Relaxed structures: ZrSi3C2Ge2

Hydrostatic pressure was applied to ZrSi3C2Ge2. The atoms and the lattice relaxed at each pressure.

ZrSi3C2Ge2 (R3m), unstable to distortion according to a learned potential, relaxed in PBEsol (VASP):
{"group": "R3m", "cell": {"a": 3.068, "c": 43.734}, "sites": [["C", "3a", 0, 0, 0.2338], ["C", "3a", 0, 0, 0.5099], ["Ge", "3a", 0, 0, 0.0034], ["Ge", "3a", 0, 0, 0.7732], ["Si", "3a", 0, 0, 0.0608], ["Si", "3a", 0, 0, 0.5547], ["Si", "3a", 0, 0, 0.8301], ["Zr", "3a", 0, 0, 0.2842]]}

ZrSi3C2Ge2 (R3m), at 2.5 GPa, relaxed in PBEsol (VASP):
{"group": "R3m", "cell": {"a": 3.048, "c": 43.444}, "sites": [["C", "3a", 0, 0, 0.4902], ["C", "3a", 0, 0, 0.7661], ["Ge", "3a", 0, 0, 0.2269], ["Ge", "3a", 0, 0, 0.9965], ["Si", "3a", 0, 0, 0.1701], ["Si", "3a", 0, 0, 0.4454], ["Si", "3a", 0, 0, 0.9393], ["Zr", "3a", 0, 0, 0.7156]]}

ZrSi3C2Ge2 (R3m), at 5 GPa, relaxed in PBEsol (VASP):
{"group": "R3m", "cell": {"a": 3.029, "c": 43.173}, "sites": [["C", "3a", 0, 0, 0.2339], ["C", "3a", 0, 0, 0.5097], ["Ge", "3a", 0, 0, 0.0037], ["Ge", "3a", 0, 0, 0.773], ["Si", "3a", 0, 0, 0.0607], ["Si", "3a", 0, 0, 0.5546], ["Si", "3a", 0, 0, 0.8297], ["Zr", "3a", 0, 0, 0.2846]]}

ZrSi3C2Ge2 (R3m), at 10 GPa, relaxed in PBEsol (VASP):
{"group": "R3m", "cell": {"a": 2.995, "c": 42.732}, "sites": [["C", "3a", 0, 0, 0.2341], ["C", "3a", 0, 0, 0.5096], ["Ge", "3a", 0, 0, 0.004], ["Ge", "3a", 0, 0, 0.7729], ["Si", "3a", 0, 0, 0.0606], ["Si", "3a", 0, 0, 0.5545], ["Si", "3a", 0, 0, 0.8293], ["Zr", "3a", 0, 0, 0.2849]]}
